Cubic IrPd3 from first principles

IrPd3 was built from Pd (Fm-3m) by replacing 25% of the Pd by Ir in an ordered pattern.

Method
Structure relaxed by PBEsol in the program VASP. Relaxed separately: the machine-learned potential PET-OMAD-S.

Computing times, on virtual CPUs of a shared server
Method | k-points | One run
PBEsol (VASP) | 10×10×10 | 19 s on 1 CPU
PET-OMAD-S | n/a | under 1 s on 1 CPU
One run is the wall time to compute the 4-atom cell from scratch, at fixed geometry with those k-points, plus any analysis of its bands, orbitals and charges, which differs between methods.

The thermal expansion is from quasi-harmonic theory to first order, for the perfect crystal. Against 85 measured crystals, PBEsol's mean coefficient was typically 8% off in insulators and 12% in metals, mostly too low, and one time in ten a quarter off or more. The phonons were computed in supercells, with k-meshes of their own and a smearing of 0.3 eV. The learned potential's expansion is only a rough guide: typically 10% off PBEsol's, and at times a third or more. A metal's electrons add a small part, which the learned potential leaves out. The heat capacity is that of harmonic phonons and any free electrons at the static lattice, with the work of expansion. Against 97 measured crystals, PBEsol's heat capacity was typically 1.5% off, and one time in ten 5% or more.

Structure
data_IrPd3
_symmetry_space_group_name_H-M 'Pm-3m'
_symmetry_Int_Tables_number 221
_cell_length_a 3.857
_cell_length_b 3.857
_cell_length_c 3.857
_cell_angle_alpha 90
_cell_angle_beta 90
_cell_angle_gamma 90
loop_
_atom_site_label
_atom_site_fract_x
_atom_site_fract_y
_atom_site_fract_z
Ir1 0 0 0
Pd1 0 0.5 0.5

Properties
Formation energy (eV/atom): PBEsol gives 0.133, PET-OMAD-S gives 0.133
Volume per atom (Å³): PBEsol gives 14.35, PET-OMAD-S gives 14.31
Mean linear thermal expansion coefficient at 300 K (10⁻⁶/K): PBEsol gives 9.06, PET-OMAD-S gives 10.26
Heat capacity at constant pressure at 300 K (J/(K·mol of atoms)): PBEsol gives 25.3, PET-OMAD-S gives 24.3

It has no band gap in PBEsol, and the states at the Fermi level are mainly Pd d and Ir d.

Experiment
The measured lattice constant a is 3.89 Å (Guo et al., 2020; on samples of about this composition whose sites are disordered; on nanostructures), while PBEsol gives 3.857 Å for the parent's cell size.

Stability
At 0 K, PBEsol finds no imaginary vibration at the zone centre. In PBEsol it is unstable against its elements.